Relaxed structures: In5GaAs4Sb2

One point defect at a time was put into In5GaAs4Sb2: As vacancy (site 2 of 4); In vacancy (site 1 of 5); In vacancy (site 4 of 5). The perfect cell has 24 atoms. Its lattice was held, and the atoms relaxed.

In5GaAs4Sb2 (Pmm2), relaxed in r2SCAN+D3(BJ)-ATM:
{"group": "Pmm2", "cell": {"a": 4.352, "b": 4.365, "c": 18.504}, "sites": [["As", "1a", 0, 0, 0.0097], ["As", "1a", 0, 0, 0.3112], ["As", "1d", 0.5, 0.5, 0.1722], ["As", "1d", 0.5, 0.5, 0.8474], ["Ga", "1b", 0, 0.5, 0.2418], ["In", "1b", 0, 0.5, 0.5796], ["In", "1b", 0, 0.5, 0.929], ["In", "1c", 0.5, 0, 0.091], ["In", "1c", 0.5, 0, 0.393], ["In", "1c", 0.5, 0, 0.7663], ["Sb", "1a", 0, 0, 0.6725], ["Sb", "1d", 0.5, 0.5, 0.4862]]}

A neutral As vacancy (site 2 of 4) in In5GaAs4Sb2 (Pmm2), 24-atom cell, relaxed in r2SCAN:
23
Lattice="-4.3695 4.3812 0 -4.3695 -4.3812 0 4.3695 0 18.5862" pbc="T T T"
As -4.059 -0.061 0.328
As -8.428 0.054 0.328
In -1.843 -0.154 1.902
In -6.212 0.149 1.902
As -2.392 2.188 3.13
Ga -4.878 2.189 3.774
Ga -5.104 -2.194 4.871
As -0.185 -0.085 5.603
As -4.554 0.076 5.604
In -6.733 0.004 7.201
In -2.364 -0.013 7.201
Sb -2.261 -2.195 8.968
Sb -2.244 2.187 8.962
In -0.044 -2.195 10.731
In -0.047 2.187 10.752
Sb -4.295 0.004 12.497
Sb 0.074 -0.012 12.497
In -2.086 0.027 14.276
In 2.283 -0.034 14.276
As -2.047 -2.194 15.777
As -2.005 2.187 15.857
In 0.125 -2.194 17.323
In 0.232 2.187 17.422

A neutral As vacancy (site 2 of 4) in In5GaAs4Sb2 (Pmm2), 24-atom cell, relaxed in r2SCAN+D3(BJ)-ATM:
23
Lattice="-4.352 4.3645 0 -4.352 -4.3645 0 4.352 0 18.5045" pbc="T T T"
As -4.047 -0.064 0.338
As -8.4 0.057 0.338
In -1.842 -0.173 1.909
In -6.194 0.166 1.909
As -2.391 2.179 3.109
Ga -4.864 2.178 3.758
Ga -5.08 -2.186 4.837
As -0.175 -0.089 5.563
As -4.527 0.081 5.563
In -6.699 0.003 7.158
In -2.347 -0.011 7.157
Sb -2.251 -2.186 8.919
Sb -2.228 2.179 8.917
In -0.043 -2.186 10.677
In -0.043 2.179 10.704
Sb -4.276 0.007 12.442
Sb 0.076 -0.014 12.442
In -2.077 0.03 14.218
In 2.274 -0.037 14.218
As -2.044 -2.186 15.709
As -1.997 2.179 15.799
In 0.116 -2.186 17.253
In 0.233 2.179 17.359

A neutral In vacancy (site 1 of 5) in In5GaAs4Sb2 (Pmm2), 24-atom cell, spin-polarized, relaxed in r2SCAN:
23
Lattice="-4.3695 4.3812 0 -4.3695 -4.3812 0 4.3695 0 18.5862" pbc="T T T"
As -8.566 0 0.35
As -4.542 0 0.35
In -2.185 0 1.566
As -2.185 -2.201 3.081
As -2.185 2.201 3.081
Ga -4.37 -2.191 4.339
Ga -4.37 2.191 4.339
As -4.353 0 5.69
As -0.016 0 5.69
In -6.554 0 7.205
In -2.185 0 7.235
Sb -2.185 -2.201 9
Sb -2.185 2.201 9
In 0 -2.191 10.772
In 0 2.191 10.772
Sb -4.353 0 12.524
Sb -0.016 0 12.524
In 2.185 0 14.313
In -2.185 0 14.364
As -2.185 -2.214 15.837
As -2.185 2.214 15.837
In 0 -2.191 17.442
In 0 2.191 17.442

A neutral In vacancy (site 1 of 5) in In5GaAs4Sb2 (Pmm2), 24-atom cell, spin-polarized, relaxed in PBEsol (doubtful):
23
Lattice="-4.354 4.3664 0 -4.354 -4.3664 0 4.354 0 18.4773" pbc="T T T"
As -8.475 0 0.446
As -4.587 0 0.446
In -2.177 0 1.62
As -2.177 -2.334 2.947
As -2.177 2.334 2.947
Ga -4.354 -2.183 4.233
Ga -4.354 2.183 4.233
As -4.32 0 5.604
As -0.034 0 5.604
In -6.531 0 7.092
In -2.177 0 7.17
Sb -2.177 -2.209 8.926
Sb -2.177 2.209 8.926
In 0 -2.183 10.709
In 0 2.183 10.709
Sb -4.327 0 12.466
Sb -0.027 0 12.466
In -2.177 0 14.338
In 2.177 0 14.257
As -2.177 -2.217 15.803
As -2.177 2.217 15.803
In 0 -2.183 17.412
In 0 2.183 17.412

A neutral In vacancy (site 1 of 5) in In5GaAs4Sb2 (Pmm2), 24-atom cell, spin-polarized, relaxed in r2SCAN+D3(BJ)-ATM:
23
Lattice="-4.352 4.3645 0 -4.352 -4.3645 0 4.352 0 18.5045" pbc="T T T"
As -8.508 0 0.38
As -4.548 0 0.38
In -2.176 0 1.566
As -2.176 -2.22 3.039
As -2.176 2.22 3.039
Ga -4.352 -2.182 4.298
Ga -4.352 2.182 4.298
As -4.331 0 5.646
As -0.021 0 5.646
In -6.528 0 7.152
In -2.176 0 7.195
Sb -2.176 -2.197 8.952
Sb -2.176 2.197 8.952
In 0 -2.182 10.723
In 0 2.182 10.723
Sb -4.331 0 12.474
Sb -0.021 0 12.474
In -2.176 0 14.321
In 2.176 0 14.256
As -2.176 -2.211 15.786
As -2.176 2.211 15.786
In 0 -2.182 17.391
In 0 2.182 17.391

A neutral In vacancy (site 4 of 5) in In5GaAs4Sb2 (Pmm2), 24-atom cell, relaxed in r2SCAN:
23
Lattice="-4.3695 4.3812 0 -4.3695 -4.3812 0 4.3695 0 18.5862" pbc="T T T"
As -4.373 0 0.056
As 0.003 0 0.056
In -6.554 0 1.593
In -2.185 0 1.575
As -2.185 -2.181 3.133
As -2.185 2.181 3.133
Ga -4.37 -2.191 4.451
Ga -4.37 2.191 4.451
As -4.413 0 5.787
As 0.044 0 5.787
In -2.185 0 7.224
In -6.554 0 7.435
Sb -2.185 -2.08 9.128
Sb -2.185 2.08 9.128
In 0 -2.191 10.909
In 0 2.191 10.909
Sb -5.07 0 12.688
Sb 0.701 0 12.688
In -2.185 0 14.898
As -2.185 -2.47 15.504
As -2.185 2.47 15.504
In 0 -2.191 17.085
In 0 2.191 17.085

A neutral In vacancy (site 4 of 5) in In5GaAs4Sb2 (Pmm2), 24-atom cell, relaxed in PBEsol:
23
Lattice="-4.354 4.3664 0 -4.354 -4.3664 0 4.354 0 18.4773" pbc="T T T"
In -2.177 0 1.526
In -6.531 0 1.552
As -2.177 -2.171 3.097
As -2.177 2.171 3.097
Ga -4.354 -2.183 4.428
Ga -4.354 2.183 4.428
As -4.405 0 5.775
As 0.051 0 5.775
In -2.177 0 7.207
In -6.531 0 7.445
Sb -2.177 -2.061 9.146
Sb -2.177 2.061 9.146
In 0 -2.183 10.929
In 0 2.183 10.929
Sb -5.049 0 12.717
Sb 0.695 0 12.717
In -2.177 0 14.724
As -2.177 -2.493 15.318
As -2.177 2.493 15.318
In 0 -2.183 16.913
In 0 2.183 16.913
As -4.348 0 18.474
As -0.006 0 18.474

A neutral In vacancy (site 4 of 5) in In5GaAs4Sb2 (Pmm2), 24-atom cell, relaxed in r2SCAN+D3(BJ)-ATM:
23
Lattice="-4.352 4.3645 0 -4.352 -4.3645 0 4.352 0 18.5045" pbc="T T T"
As -4.356 0 0.042
As 0.004 0 0.042
In -6.528 0 1.58
In -2.176 0 1.559
As -2.176 -2.172 3.117
As -2.176 2.172 3.117
Ga -4.352 -2.182 4.433
Ga -4.352 2.182 4.433
As -4.397 0 5.766
As 0.046 0 5.766
In -2.176 0 7.2
In -6.528 0 7.416
Sb -2.176 -2.071 9.105
Sb -2.176 2.071 9.105
In 0 -2.182 10.886
In 0 2.182 10.886
Sb -5.042 0 12.664
Sb 0.69 0 12.664
In -2.176 0 14.783
As -2.176 -2.465 15.413
As -2.176 2.465 15.413
In 0 -2.182 16.991
In 0 2.182 16.991
